PdIrSi2 (P4mm)

This crystal was modelled from NiSi (Pmmn) by replacing 50% of the Ni by Pd in an ordered pattern, then replacing Ni by Ir.

Structure relaxed by r2SCAN in the program VASP. Relaxed separately: the hybrid HSE06 (our DFT code) and PBEsol (VASP).

Computing times, on virtual CPUs of a shared AMD EPYC server
Method | k-points | One run
r2SCAN (VASP) | 13×13×8 | not given
PBEsol (VASP) | 13×13×8 | not given
r2SCAN (our DFT code) | 13×13×8 | 94 s on 1 CPU
HSE06 (our DFT code) | 11×11×7 | 37 s on 4 CPUs
RPA@r2SCAN (VASP) | n/a | not given
One run is the wall time to compute the 4-atom cell from scratch, at fixed geometry with those k-points, plus any analysis of its bands, orbitals and charges, which differs between methods. The RPA's time for a cell covers about twenty starts of its program, on the primitive cell and several k-meshes, which count as one run.

A machine-learned potential finds that this structure, once disturbed, distorts and gains at least 14 meV per atom. Optical values are for the mean permittivity over polarisations, from direct transitions, broadened by 0.1 eV or more, and lack excitons, local fields and phonons. They have a k-mesh of their own (30×30×18), which can leave them a few per cent off. Free electrons have Gaussian fillings of 0.2 eV here, and an assumed damping of 0.1 eV. In tests on known metals, the reflectance of orange or red light was typically 5 points off, but up to 30 in coloured ones such as copper and gold. In tests on known crystals, the index and extinction at 193 nm were typically 0.1 off, and at times 0.6. HSE06 tends to make a metal's bands too wide and its moments too large, so a GGA is often nearer to measurement. The density of states is a broadened average over interpolated bands, and can be 20% or more from the value at the Fermi level itself.

{"space_group": "P4mm (No. 99)", "abc_angstrom": [3.333, 3.333, 5.031], "angles": [90, 90, 90], "sites": [["Si", "1a", 0, 0, 0.6602], ["Si", "1b", 0.5, 0.5, 0.3417], ["Pd", "1a", 0, 0, 0.177], ["Ir", "1b", 0.5, 0.5, 0.8211]]}

At 0 K, PBEsol finds no imaginary vibration at the zone centre, though PBEsol in our DFT code finds it unstable against strain. The RPA's numerical error is about 5 meV per atom in a crystal with a clear gap and 15 in one without, or at times three times that, so it doesn't resolve smaller differences. In RPA@r2SCAN (VASP), at the r2SCAN geometry, this crystal's formation energy from the elements is −0.473 eV/atom.

Formation energy (eV/atom): r2SCAN gives −0.501, HSE06 gives −0.639, PBEsol gives −0.588
Volume per atom (Å³): r2SCAN gives 13.97, HSE06 gives 13.76, PBEsol gives 13.79
Reflectance at 589 nm (%): r2SCAN gives 45.1, PBEsol gives 46.3
Refractive index at 589 nm: r2SCAN gives 4.11, PBEsol gives 3.97
Extinction coefficient at 193 nm: r2SCAN gives 2.17, PBEsol gives 2.22
Density of states at E_F (states/eV per atom): r2SCAN gives 0.32, HSE06 gives 0.24, PBEsol gives 0.37

It has no band gap in r2SCAN. It has none in HSE06 either.